Computed properties of InTlF6 (Fm-3m)

InTlF6 was built from YTlF6 (Fm-3m) by replacing Y by In.

VASP relaxed the cell in HSE06, with PBE PAW potentials (F, In_d, Tl_d), a 520 eV cutoff, Gaussian smearing of 0.02 eV, 25% exact exchange screened at 0.2 1/Å, and energies, forces and stresses corrected to twice the k-points along each axis by r2SCAN's change. That geometry also served for G0W0@r2SCAN (VASP).

Computing times, on virtual CPUs of a shared Intel Xeon server
Method | k-points | One run
HSE06 (VASP) | 3×3×3 | not given
r2SCAN (VASP) | 5×5×5 | not given
MS2 (GPAW) | 5×5×5 | 1.9 min on 2 CPUs
r2SCAN0 (VASP) | 3×3×3 | not given
G0W0@r2SCAN (VASP) | 4×4×4 | not given
evGW@r2SCAN (VASP) | 2×2×2 | not given
G0W0+BSE (VASP) | 4×4×4 | not given
One run is the wall time to compute the 8-atom cell from scratch, at fixed geometry with those k-points, plus any analysis of its bands, orbitals and charges, which differs between methods. Semilocal runs correct the energies, forces and stresses of HSE06 (VASP) for a coarse k-mesh, and a single run's time leaves them out. The time of a method with +BSE in its name includes its semilocal bands and screening, but not the run whose gap it borrows.

A machine-learned potential finds that this structure, once disturbed, distorts and gains at least 24 meV per atom. The G0W0@r2SCAN gap is rough, as its basis and k-mesh aren't fully converged. Spin-orbit coupling is left out of the properties listed below, though the crystal holds Tl. Optical values are for the mean permittivity over polarisations, from direct transitions, broadened by 0.1 eV or more, and lack excitons, local fields and phonons. They have a k-mesh of their own, which can leave them a few per cent off. For G0W0@r2SCAN they come from the transitions of r2SCAN, all moved by the difference between the direct gaps, which can jump by a few tenths of an eV where that gap changes its k-point or its bands. For HSE06 they come from its own bands, often on a coarser mesh. The onset of absorption is not the band gap. In tests on known crystals, it was typically 23% too low in PBEsol and 8% too low in r2SCAN, but 9% too high with the hybrid HSE06. The HSE06 k-mesh is coarse, which can put its gap about 0.05 eV off.

The crystal is cubic (Fm-3m). Its primitive cell in POSCAR format:
InTlF6
1.0
0 4.2297 4.2297
4.2297 0 4.2297
4.2297 4.2297 0
F In Tl
6 1 1
Direct
0.7455 0.2545 0.2545
0.2545 0.7455 0.7455
0.2545 0.7455 0.2545
0.7455 0.2545 0.7455
0.2545 0.2545 0.7455
0.7455 0.7455 0.2545
0.5 0.5 0.5
0 0 0

Band gap (eV): HSE06 gives 4.09, G0W0@r2SCAN gives 5.30
Formation energy (eV/atom): HSE06 gives −2.254
Volume per atom (Å³): HSE06 gives 18.92
Onset of strong absorption (10 per μm), in eV: HSE06 gives 6.26, G0W0@r2SCAN gives 6.81

In HSE06 the gap is direct; the valence edge is mainly F p; the conduction edge is mainly Tl s and In s. evGW@r2SCAN tends to overestimate gaps. The self-consistent evGW@r2SCAN in the program VASP gives a band gap of 6.56 eV. Local-orbital PBEsol in the program SIESTA disagrees on the band gap, giving 1.90 eV. PBEsol in the program VASP disagrees on the band gap, giving 2.08 eV. Excitons were added by the Bethe-Salpeter equation (G0W0+BSE, in VASP), on r2SCAN bands moved rigidly to the gap of G0W0@r2SCAN. The equation's k-mesh and limited bands can put its refractive index 5% off, or 10% near the absorption edge. Too narrow a borrowed gap puts the excitons too low by as much, and an index too high. In G0W0+BSE, the mean refractive index at 589 nm is 1.50.

At 0 K, PBEsol in the program VASP finds it unstable, with imaginary vibration at the zone centre (down to 62i cm⁻¹).